Relaxed structures: Zn3S2Se

In Zn3S2Se, one Se atom in 8 (site 1 of 2) was replaced by Cl, I or Bi. All runs used one cell of 48 atoms, in which the atoms and the lattice relaxed.

Zn3S2Se (P3m1), relaxed in PBE:
{"group": "P3m1", "cell": {"a": 3.916, "c": 19.221}, "sites": [["S", "1a", 0, 0, 0.5485], ["S", "1b", "1/3", "2/3", 0.8723], ["S", "1c", "2/3", "1/3", 0.0347], ["S", "1c", "2/3", "1/3", 0.7104], ["Se", "1a", 0, 0, 0.2045], ["Se", "1b", "1/3", "2/3", 0.3803], ["Zn", "1a", 0, 0, 0.3329], ["Zn", "1a", 0, 0, 0.6714], ["Zn", "1b", "1/3", "2/3", 0.5095], ["Zn", "1b", "1/3", "2/3", 0.9953], ["Zn", "1c", "2/3", "1/3", 0.157], ["Zn", "1c", "2/3", "1/3", 0.8332]]}

Cl substituting for Se (site 1 of 2) in Zn3S2Se (P3m1), 1 in 8, relaxed in PBE:
{"group": "P3m1", "cell": {"a": 7.846, "c": 19.345}, "sites": [["Cl", "1a", 0, 0, 0.7941], ["S", "1a", 0, 0, 0.4514], ["S", "1b", "1/3", "2/3", 0.2894], ["S", "1b", "1/3", "2/3", 0.9665], ["S", "1c", "2/3", "1/3", 0.1288], ["S", "3d", 0.1666, 0.3331, 0.1282], ["S", "3d", 0.3325, 0.1662, 0.966], ["S", "3d", 0.3331, 0.1666, 0.2897], ["S", "3d", 0.5001, 0.0002, 0.4507], ["Se", "1c", "2/3", "1/3", 0.6187], ["Se", "3d", 0.0025, 0.5013, 0.7953], ["Se", "3d", 0.1689, 0.3378, 0.6191], ["Zn", "1a", 0, 0, 0.3285], ["Zn", "1a", 0, 0, 0.6566], ["Zn", "1b", "1/3", "2/3", 0.1674], ["Zn", "1b", "1/3", "2/3", 0.846], ["Zn", "1c", "2/3", "1/3", 0.0069], ["Zn", "1c", "2/3", "1/3", 0.4885], ["Zn", "3d", 0.0001, 0.5, 0.328], ["Zn", "3d", 0.1669, 0.3338, 0.0064], ["Zn", "3d", 0.1671, 0.3343, 0.4886], ["Zn", "3d", 0.3331, 0.1665, 0.1677], ["Zn", "3d", 0.3462, 0.1731, 0.8458], ["Zn", "3d", 0.5015, 0.003, 0.6667]]}

I substituting for Se (site 1 of 2) in Zn3S2Se (P3m1), 1 in 8, relaxed in PBE:
{"group": "P3m1", "cell": {"a": 7.885, "c": 19.433}, "sites": [["I", "1a", 0, 0, 0.7934], ["S", "1a", 0, 0, 0.4506], ["S", "1b", "1/3", "2/3", 0.2896], ["S", "1b", "1/3", "2/3", 0.9678], ["S", "1c", "2/3", "1/3", 0.1302], ["S", "3d", 0.1668, 0.3335, 0.1294], ["S", "3d", 0.3329, 0.1665, 0.2896], ["S", "3d", 0.3339, 0.1669, 0.969], ["S", "3d", 0.5003, 0.0007, 0.4495], ["Se", "1c", "2/3", "1/3", 0.6177], ["Se", "3d", 0.0043, 0.5021, 0.7952], ["Se", "3d", 0.1709, 0.3418, 0.6167], ["Zn", "1a", 0, 0, 0.328], ["Zn", "1a", 0, 0, 0.6449], ["Zn", "1b", "1/3", "2/3", 0.1681], ["Zn", "1b", "1/3", "2/3", 0.8479], ["Zn", "1c", "2/3", "1/3", 0.0093], ["Zn", "1c", "2/3", "1/3", 0.4868], ["Zn", "3d", 0.1675, 0.335, 0.0079], ["Zn", "3d", 0.1677, 0.3354, 0.486], ["Zn", "3d", 0.3326, 0.1663, 0.168], ["Zn", "3d", 0.3702, 0.1851, 0.8509], ["Zn", "3d", 0.5001, 0.0001, 0.3273], ["Zn", "3d", 0.5022, 0.0044, 0.6657]]}

Bi substituting for Se (site 1 of 2) in Zn3S2Se (P3m1), 1 in 8, spin-polarized, relaxed in PBE:
{"group": "P3m1", "cell": {"a": 7.84, "c": 19.432}, "sites": [["Bi", "1a", 0, 0, 0.7888], ["S", "1a", 0, 0, 0.4508], ["S", "1b", "1/3", "2/3", 0.2893], ["S", "1b", "1/3", "2/3", 0.9654], ["S", "1c", "2/3", "1/3", 0.1321], ["S", "3d", 0.1669, 0.3338, 0.1286], ["S", "3d", 0.332, 0.166, 0.2895], ["S", "3d", 0.3376, 0.1688, 0.97], ["S", "3d", 0.5008, 0.0016, 0.449], ["Se", "1c", "2/3", "1/3", 0.6186], ["Se", "3d", 0.1701, 0.3402, 0.6151], ["Se", "3d", 0.5002, 0.0005, 0.7953], ["Zn", "1a", 0, 0, 0.3294], ["Zn", "1a", 0, 0, 0.6537], ["Zn", "1b", "1/3", "2/3", 0.1679], ["Zn", "1b", "1/3", "2/3", 0.8434], ["Zn", "1c", "2/3", "1/3", 0.0115], ["Zn", "1c", "2/3", "1/3", 0.4893], ["Zn", "3d", 0.1674, 0.3348, 0.0065], ["Zn", "3d", 0.1683, 0.3366, 0.4876], ["Zn", "3d", 0.3314, 0.1657, 0.1681], ["Zn", "3d", 0.3463, 0.1731, 0.8498], ["Zn", "3d", 0.5003, 0.0005, 0.666], ["Zn", "3d", 0.5004, 0.0008, 0.3276]]}
